Computed properties of TiZrMo4N6 (P3m1)

This crystal was derived from HfZrMo4N6 (P3m1; itself made from MoN by substitution) by replacing Hf by Ti.

Method
We optimised the atoms and lattice with plane-wave PBE in VASP, keeping the symmetry. For comparison we relaxed it with the machine-learned potential MACE-MPA-0.

Computing times, on virtual CPUs of a shared server
Method | k-points | One run
PBE (VASP) | 12×12×2 | 6.2 min on 1 CPU
MACE-MPA-0 | n/a | under 1 s on 1 CPU
One run is the wall time to compute the 12-atom cell from scratch, at fixed geometry with those k-points, plus any analysis of its bands, orbitals and charges, which differs between methods.

A machine-learned potential finds that this structure, once disturbed, distorts and gains at least 10 meV per atom. The density of states is a broadened average over interpolated bands, and can be 20% or more from the value at the Fermi level itself.

Structure
The crystal is trigonal (P3m1). Its primitive cell in fractional coordinates:
a, b, c = 2.897, 2.897, 17.126 Å; α, β, γ = 90°, 90°, 120°
N 0.6667 0.3333 0.0889
N 0.3333 0.6667 0.2529
N 0.6667 0.3333 0.419
N 0.3333 0.6667 0.575
N 0.6667 0.3333 0.74
N 0.3333 0.6667 0.9247
Zr 0 0 0.832
Mo 0 0 0.0049
Mo 0 0 0.1703
Mo 0 0 0.3355
Mo 0 0 0.6594
Ti 0 0 0.4973

Properties
Property | Method and value
Formation energy (eV/atom) | PBE gives −0.740, MACE-MPA-0 gives −0.679
Volume per atom (Å³) | PBE gives 10.37, MACE-MPA-0 gives 10.40
Bulk modulus (GPa) | MACE-MPA-0 gives 325
Density of states within 0.4 eV of E_F (states/eV per atom) | PBE gives 0.41

It has no band gap in PBE, and the states at the Fermi level are mainly Mo d. Local-orbital WC in the program SIESTA disagrees on the formation energy, giving −1.129 eV/atom.

Stability
At 0 K, MACE-MPA-0 finds it unstable, with imaginary vibration in a supercell of 48 atoms (down to 111i cm⁻¹).